Computed properties of MgHg2S3 (Cmc21)

MgHg2S3 was modelled from MgHg2Te3 (Cmc21) by replacing Te by S.

The geometry is from r2SCAN (our DFT code, 500 eV cutoff) under symmetry constraints. Single-point runs followed with G0W0@PBEsol (VASP).

Computing times, on virtual CPUs of a shared AMD EPYC server
Method | k-points | One run
r2SCAN (our DFT code) | 4×4×4 | 91 s on 1 CPU
GLLB-SC (GPAW) | 4×4×4 | not given
Hartree-Fock (VASP) | 2×2×2 | not given
HSE06 (our DFT code) | 3×3×3 | 74 s on 2 CPUs
G0W0@PBEsol (VASP) | 2×2×2 | not given
evGW@r2SCAN (VASP) | 2×2×2 | not given
One run is the wall time to compute the 12-atom cell from scratch, at fixed geometry with those k-points, plus any analysis of its bands, orbitals and charges, which differs between methods. Semilocal runs correct the energies, forces and stresses of HSE06 (our DFT code) for a coarse k-mesh, and a single run's time leaves them out.

The G0W0@PBEsol gap is rough, as its basis and k-mesh aren't fully converged. Spin-orbit coupling is left out of the properties listed below, though the crystal holds Hg. The formation energy's elemental references include the S8 molecule. For the thermal conductivity, force constants were fitted to randomly displaced supercells, with k-meshes of their own, for the phonons' Boltzmann equation with three-phonon, four-phonon and isotope scattering. The crystal is perfect, ordered and at its 0 K volume, and conduction and scattering by electrons are left out. With r2SCAN or PBEsol, half of about 90 measured crystals came within a fifth and nine in ten within a factor of 2, not counting the softest and most anharmonic, for which no value is given. Heat that tunnels between modes is added, by Wigner's formula. A random alloy can conduct several times less than an ordered one, and tens of times less if its masses differ widely. A learned potential lacks long-range dipole forces, and is typically 10 to 25% from DFT.

The crystal is orthorhombic (Cmc21). Its primitive cell in extended XYZ format, in Å:
12
Lattice="6.1819 -3.572 0 6.1819 3.572 0 0 0 6.7474" pbc="T T T"
Mg 6.182 2.391 0.001
Mg 6.182 -2.391 3.375
S 6.182 2.486 4.301
S 6.182 -2.486 0.928
S 8.17 1.216 0.813
S 4.193 -1.216 4.187
S 4.193 1.216 0.813
S 8.17 -1.216 4.187
Hg 8.222 1.222 3.385
Hg 4.142 -1.222 0.012
Hg 4.142 1.222 3.385
Hg 8.222 -1.222 0.012

Property | r2SCAN | G0W0@PBEsol
Band gap (eV) | 1.15 | 1.37
Formation energy (eV/atom) | −0.702 | n/a
Volume per atom (Å³) | 24.83 | n/a
Mean lattice thermal conductivity at 300 K (W/(m K)) | 0.820 | n/a

In r2SCAN the gap is direct; the valence edge is mainly S p; the conduction edge is mainly Hg s and S s. evGW@r2SCAN tends to overestimate gaps. The self-consistent evGW@r2SCAN in the program VASP gives a band gap of 1.95 eV. Hartree-Fock typically makes a semiconductor's gap 5.9 eV too wide. Hartree-Fock in the program VASP disagrees on the band gap, giving 7.97 eV. BLYP in the program VASP disagrees on the band gap, giving 0.58 eV.

At 0 K, r2SCAN finds no imaginary vibration at the zone centre.